Relaxed structures: Ba2CaYTe4

One point defect at a time was put into Ba2CaYTe4: Ca-on-Y antisite; Te vacancy (next to 3 Ba, 2 Ca and 1 Y). The perfect cell has 32 atoms. Its lattice was held, and the atoms relaxed.

A neutral Ca-on-Y antisite in Ba2CaYTe4 (P2/m), 32-atom cell, relaxed in r2SCAN:
{"group": "C2/m", "cell": {"a": 16.126, "b": 18.567, "c": 9.464, "beta": 124.65}, "sites": [["Ba", "2a", 0, 0, 0], ["Ba", "2b", 0, 0.5, 0], ["Ba", "4g", 0, 0.2523, 0], ["Ba", "8j", 0.2495, 0.1248, 0.9988], ["Ca", "2c", 0, 0, 0.5], ["Ca", "8j", 0.2495, 0.1247, 0.5], ["Te", "4i", 0.2373, 0.5, 0.7199], ["Te", "4i", 0.2413, 0, 0.7229], ["Te", "8j", 0.0084, 0.3754, 0.2827], ["Te", "8j", 0.0087, 0.1278, 0.2792], ["Te", "8j", 0.237, 0.2505, 0.7193], ["Y", "2d", 0, 0.5, 0.5], ["Y", "4h", 0, 0.2512, 0.5]]}

A neutral Ca-on-Y antisite in Ba2CaYTe4 (P2/m), 32-atom cell, relaxed in PBEsol:
{"group": "C2/m", "cell": {"a": 15.866, "b": 18.263, "c": 9.316, "beta": 124.65}, "sites": [["Ba", "2a", 0, 0, 0], ["Ba", "2b", 0, 0.5, 0], ["Ba", "4g", 0, 0.2523, 0], ["Ba", "8j", 0.2495, 0.1248, 0.9988], ["Ca", "2c", 0, 0, 0.5], ["Ca", "8j", 0.2496, 0.1247, 0.5], ["Te", "4i", 0.2374, 0.5, 0.7202], ["Te", "4i", 0.2413, 0, 0.7229], ["Te", "8j", 0.0083, 0.3755, 0.2821], ["Te", "8j", 0.0087, 0.1277, 0.2789], ["Te", "8j", 0.2373, 0.2505, 0.7197], ["Y", "2d", 0, 0.5, 0.5], ["Y", "4h", 0, 0.251, 0.5]]}

A neutral Te vacancy (next to 3 Ba, 2 Ca and 1 Y) in Ba2CaYTe4 (P2/m), 32-atom cell, relaxed in r2SCAN:
31
Lattice="-5.3837 0 -7.7834 8.0632 9.2835 -0.0032 8.0632 -9.2835 -0.0032" pbc="T T T"
Ba 2.687 -4.643 -7.782
Ba -1.358 -2.333 -7.777
Ba 2.674 0 -7.786
Ba -1.358 2.333 -7.777
Ba 2.687 4.643 -7.782
Te 4.056 -6.982 -5.556
Te 8.011 -4.586 -5.623
Te 4.062 -2.317 -5.594
Te -0.039 0 -5.606
Te 8.019 0 -5.576
Te 4.062 2.317 -5.594
Te 8.011 4.586 -5.623
Te 4.056 6.982 -5.556
Y 5.38 -4.626 -3.9
Ca 1.337 -2.341 -3.903
Ca 9.415 -2.288 -3.867
Y -2.648 0 -3.899
Y 5.356 0 -3.883
Ca 1.337 2.341 -3.903
Ca 9.415 2.288 -3.867
Y 5.38 4.626 -3.9
Te 6.685 -6.953 -2.205
Te 2.735 -4.655 -2.189
Te 6.683 -2.315 -2.192
Te 2.715 0 -2.183
Te 6.683 2.315 -2.192
Te 2.735 4.655 -2.189
Te 6.685 6.953 -2.205
Ba 12.065 -2.254 -0.058
Ba 12.065 2.254 -0.058
Ba 16.119 0 -0.008

A neutral Te vacancy (next to 3 Ba, 2 Ca and 1 Y) in Ba2CaYTe4 (P2/m), 32-atom cell, relaxed in PBEsol:
31
Lattice="-5.2983 0 -7.662 7.933 9.1315 -0.0016 7.933 -9.1315 -0.0016" pbc="T T T"
Ba 2.643 -4.566 -7.662
Ba -1.337 -2.297 -7.656
Ba 2.628 0 -7.659
Ba -1.337 2.297 -7.656
Ba 2.643 4.566 -7.662
Te 3.99 -6.866 -5.475
Te 7.885 -4.502 -5.535
Te 3.991 -2.279 -5.509
Te -0.035 0 -5.525
Te 7.884 0 -5.493
Te 3.991 2.279 -5.509
Te 7.885 4.502 -5.535
Te 3.99 6.866 -5.475
Y 5.292 -4.55 -3.838
Ca 1.313 -2.305 -3.841
Ca 9.266 -2.242 -3.798
Y -2.593 0 -3.848
Y 5.264 0 -3.821
Ca 9.266 2.242 -3.798
Ca 1.313 2.305 -3.841
Y 5.292 4.55 -3.838
Te 6.575 -6.842 -2.164
Te 2.689 -4.579 -2.153
Te 6.575 -2.275 -2.153
Te 6.575 2.275 -2.153
Te 2.689 4.579 -2.153
Te 6.575 6.842 -2.164
Te 2.664 0 -2.145
Ba 11.868 -2.223 -0.047
Ba 15.859 0 -0.004
Ba 11.868 2.223 -0.047
